Crystal record: Mg2ZnN2 (C2/m)

The starting structure is a calculated one from the Alexandria database (agm002163100).

Method
We optimised the atoms and lattice with plane-wave r2SCAN in our DFT code, keeping the symmetry. We then ran the hybrid HSE06 (VASP) on the result. For comparison we relaxed it with PBEsol (our DFT code).

Computing times, on virtual CPUs of a shared AMD EPYC server
Method | k-points | One run
r2SCAN (our DFT code) | 7×7×4 | 63 s on 1 CPU
r2SCAN (VASP) | 7×7×4 | not given
PBEsol (our DFT code) | 7×7×4 | 39 s on 1 CPU
r2SCAN+D3(BJ)-ATM (our DFT code) | 7×7×4 | 28 s on 1 CPU
HISS (our DFT code) | 4×4×2 | 55 s on 1 CPU
HSE06 (VASP) | 4×4×2 | not given
One run is the wall time to compute the 10-atom cell from scratch, at fixed geometry with those k-points, plus any analysis of its bands, orbitals and charges, which differs between methods.

Structure
The crystal is monoclinic (C2/m). Its primitive cell in POSCAR format:
Mg2ZnN2
1.0
5.5671 -1.936 -0.0132
5.5671 1.936 -0.0132
-4.0592 0 6.1607
N Mg Zn
4 4 2
Direct
0.18 0.18 0.0996
0.82 0.82 0.9004
0.476 0.476 0.6912
0.524 0.524 0.3088
0.0535 0.0535 0.23
0.9465 0.9465 0.77
0.3368 0.3368 0.9989
0.6632 0.6632 0.0011
0.3595 0.3595 0.3826
0.6405 0.6405 0.6174

Mg has 4 N at 2.04 to 2.39 Å; Zn has 3 N at 1.90 to 2.18 Å.

Properties
Band gap (eV): r2SCAN gives 1.05, HSE06 gives 1.72, PBEsol gives 0.60
Formation energy (eV/atom): r2SCAN gives −0.604, PBEsol gives −0.511
Volume per atom (Å³): r2SCAN gives 13.26, PBEsol gives 13.19
Bulk modulus (GPa): PBEsol gives 93
Harmonic-mean electron mass (m_e): r2SCAN gives 0.214, PBEsol gives 0.173
Shear modulus (GPa): PBEsol gives 42

In r2SCAN the gap is nearly direct; the valence edge is mainly N p. The hybrid HISS in our DFT code disagrees on the band gap, giving 2.35 eV.

Stability
At 0 K, PBEsol finds no imaginary vibration at the zone centre.